Relaxed structures: MgCd5Te6

One point defect at a time was put into MgCd5Te6: Mg-on-Cd antisite (site 1 of 3); Cd-on-Te antisite (next to 4 Cd); Mg interstitial. The perfect cell has 24 atoms. Its lattice was held, and the atoms relaxed.

A neutral Mg-on-Cd antisite (site 1 of 3) in MgCd5Te6 (P2), 24-atom cell, relaxed in r2SCAN:
24
Lattice="6.5422 0 6.5417 -6.5422 0 6.5417 3.271 -9.8109 0" pbc="T T T"
Te 1.619 -4.926 1.62
Cd 6.545 -9.804 3.28
Cd 3.27 -6.546 3.27
Cd 0.005 -3.263 3.264
Te 1.654 -8.202 4.925
Te -1.636 -4.903 4.903
Te 4.925 -4.93 4.921
Te 1.62 -1.617 4.926
Cd 0 -6.547 6.54
Mg 6.542 -6.545 6.543
Cd -3.277 -3.263 6.546
Cd 3.277 -3.272 6.537
Mg 0.004 -0.001 6.55
Te 4.907 -8.175 8.138
Te -1.652 -8.199 8.159
Te 1.635 -4.906 8.181
Te -1.621 -1.613 8.165
Te 4.925 -1.613 8.154
Cd 6.539 -9.806 9.804
Cd 3.272 -6.558 9.813
Cd -0.005 -3.265 9.818
Te 1.634 -8.173 11.488
Te 1.617 -1.608 11.463
Mg 3.267 -9.804 13.077

A neutral Mg-on-Cd antisite (site 1 of 3) in MgCd5Te6 (P2), 24-atom cell, relaxed in PBEsol:
24
Lattice="6.4816 -0.0003 6.4815 -6.4816 0.0003 6.4815 3.2412 -9.7171 0" pbc="T T T"
Te 1.612 -4.871 1.611
Cd 6.484 -9.713 3.247
Cd 3.24 -6.481 3.24
Cd 0.005 -3.234 3.237
Te 1.631 -8.114 4.872
Te -1.62 -4.856 4.86
Te 4.871 -4.874 4.87
Te 1.61 -1.606 4.874
Cd 0 -6.483 6.48
Mg 6.482 -6.48 6.483
Cd -3.243 -3.235 6.484
Cd 3.243 -3.239 6.476
Mg 0.001 0.001 6.49
Te -1.629 -8.112 8.092
Te 4.862 -8.096 8.08
Te 1.62 -4.859 8.102
Te -1.614 -1.606 8.096
Te 4.873 -1.607 8.088
Cd 6.48 -9.716 9.716
Cd 3.241 -6.487 9.723
Cd -0.004 -3.238 9.725
Te 1.62 -8.095 11.367
Te 1.612 -1.606 11.35
Mg 3.241 -9.714 12.956

A neutral Cd-on-Te antisite (next to 4 Cd) in MgCd5Te6 (P2), 24-atom cell, relaxed in r2SCAN:
24
Lattice="6.5422 0 6.5417 -6.5422 0 6.5417 3.271 -9.8109 0" pbc="T T T"
Cd 1.246 -4.937 1.67
Cd 3.743 -5.97 2.632
Cd -0.445 -3.247 3.201
Cd 3.283 -0.003 3.335
Cd -0.022 -9.79 3.501
Te 1.893 -7.985 4.577
Te 1.476 -1.711 4.746
Te -1.694 -5.029 4.94
Te 4.933 -4.784 4.913
Te -4.672 -1.759 5.287
Mg 3.191 -9.773 6.353
Cd 0.196 -6.651 6.358
Cd 3.122 -3.252 6.487
Mg -6.503 -0.025 6.545
Cd 6.134 -6.615 6.676
Cd -2.886 -3.734 7.184
Te -1.49 -8.216 8.052
Te 4.717 -1.499 8.074
Te 1.564 -4.892 8.186
Te 4.677 -8.359 8.307
Te -1.458 -1.541 8.272
Cd 3.082 -6.584 9.866
Cd 0.22 -3.101 9.997
Te 1.518 -8.152 11.66

A neutral Cd-on-Te antisite (next to 4 Cd) in MgCd5Te6 (P2), 24-atom cell, relaxed in PBEsol:
24
Lattice="6.4816 -0.0003 6.4815 -6.4816 0.0003 6.4815 3.2412 -9.7171 0" pbc="T T T"
Cd 1.153 -4.873 1.644
Cd 3.586 -5.989 2.639
Cd -0.386 -3.143 3.212
Cd 6.5 -9.709 3.286
Cd -0.024 -9.709 3.471
Te 1.867 -7.89 4.519
Te 1.503 -1.661 4.739
Te 4.877 -4.784 4.849
Te -1.666 -4.93 4.91
Te -4.604 -1.784 5.236
Mg 3.149 -9.667 6.313
Cd 0.191 -6.558 6.297
Cd 3.129 -3.234 6.433
Mg -6.423 -0.038 6.474
Cd 6.107 -6.626 6.557
Cd -2.931 -3.685 7.114
Te -1.465 -8.121 7.967
Te 4.674 -1.477 8.008
Te 1.561 -4.84 8.105
Te -1.455 -1.554 8.213
Te 4.646 -8.273 8.253
Cd 3.093 -6.478 9.774
Cd 0.21 -3.103 9.91
Te 1.541 -8.076 11.508

A neutral Mg interstitial in MgCd5Te6 (P2), 24-atom cell, spin-polarized, relaxed in r2SCAN:
25
Lattice="6.5422 0 6.5417 -6.5422 0 6.5417 3.271 -9.8109 0" pbc="T T T"
Te 1.699 -4.97 1.707
Cd 3.334 -6.596 3.324
Cd 0.065 -3.344 3.327
Mg 0.065 -0.065 3.34
Te 4.999 -5.025 4.948
Te 1.696 -8.283 5.037
Te -1.598 -4.916 4.952
Te 1.705 -1.657 5.038
Mg -6.477 -0.065 6.5
Cd 6.621 -6.609 6.618
Cd 0.041 -6.505 6.602
Cd 3.363 -3.436 6.6
Cd -3.222 -3.331 6.618
Mg 0.064 -0.065 6.721
Te -1.568 -8.3 8.173
Te 4.946 -8.219 8.227
Te -1.547 -1.721 8.227
Te 4.97 -1.641 8.173
Te 1.702 -4.97 8.263
Cd 3.336 -6.587 9.886
Cd 0.066 -3.353 9.883
Cd -3.089 -0.063 9.883
Cd 3.22 -0.066 9.882
Te 1.732 -8.225 11.538
Te 1.669 -1.715 11.536

A neutral Mg interstitial in MgCd5Te6 (P2), 24-atom cell, spin-polarized, relaxed in PBEsol:
25
Lattice="6.4816 -0.0003 6.4815 -6.4816 0.0003 6.4815 3.2412 -9.7171 0" pbc="T T T"
Te 1.681 -4.922 1.708
Cd 3.293 -6.572 3.288
Cd 0.072 -3.273 3.294
Cd -3.26 -0.08 3.305
Mg 0.064 -0.065 3.299
Te 4.955 -5.005 4.888
Te -1.583 -4.844 4.898
Te 1.648 -8.188 5.008
Te 1.721 -1.657 5.011
Cd 0.046 -6.391 6.531
Cd 3.333 -3.455 6.522
Cd 6.563 -6.541 6.572
Cd -3.197 -3.304 6.573
Mg 0.063 -0.064 6.662
Te -1.528 -8.19 8.067
Te 4.898 -1.656 8.067
Te 4.919 -8.141 8.169
Te 1.691 -4.921 8.208
Te -1.552 -1.704 8.169
Cd 3.319 -6.533 9.806
Cd 0.054 -3.312 9.8
Cd -3.094 -0.048 9.79
Te 1.699 -8.135 11.423
Te 1.671 -1.71 11.42
Mg 0.065 -0.065 12.911
